Relaxed structures: AuGa2

In AuGa2, every Ga atom was replaced by Al or Zn. Each began in the structure of AuGa2, and the atoms and the lattice relaxed within its symmetry.

AuGa2 (Fm-3m), relaxed in PBE+D3 (CP2K):
{"group": "Fm-3m", "cell": {"a": 6.108}, "sites": [["Au", "4a", 0, 0, 0], ["Ga", "8c", 0.25, 0.25, 0.25]]}

AuAl2 (Fm-3m), relaxed in PBE+D3 (CP2K):
{"group": "Fm-3m", "cell": {"a": 5.978}, "sites": [["Al", "8c", 0.25, 0.25, 0.25], ["Au", "4a", 0, 0, 0]]}

AuZn2 (Fm-3m), unstable to distortion according to a learned potential, relaxed in PBEsol (VASP):
{"group": "Fm-3m", "cell": {"a": 5.992}, "sites": [["Au", "4a", 0, 0, 0], ["Zn", "8c", 0.25, 0.25, 0.25]]}

AuZn2 (Fm-3m), unstable to distortion according to a learned potential, relaxed in PBE (Quantum ESPRESSO):
{"group": "Fm-3m", "cell": {"a": 6.111}, "sites": [["Au", "4a", 0, 0, 0], ["Zn", "8c", 0.25, 0.25, 0.25]]}

AuZn2 (Fm-3m), unstable to distortion according to a learned potential, relaxed in PBE+D3 (CP2K):
{"group": "Fm-3m", "cell": {"a": 6.016}, "sites": [["Au", "4a", 0, 0, 0], ["Zn", "8c", 0.25, 0.25, 0.25]]}

AuAl2 (Fm-3m), held on the lattice of AuGa2, relaxed in PBE+D3 (CP2K):
{"group": "Fm-3m", "cell": {"a": 6.108}, "sites": [["Al", "8c", 0.25, 0.25, 0.25], ["Au", "4a", 0, 0, 0]]}
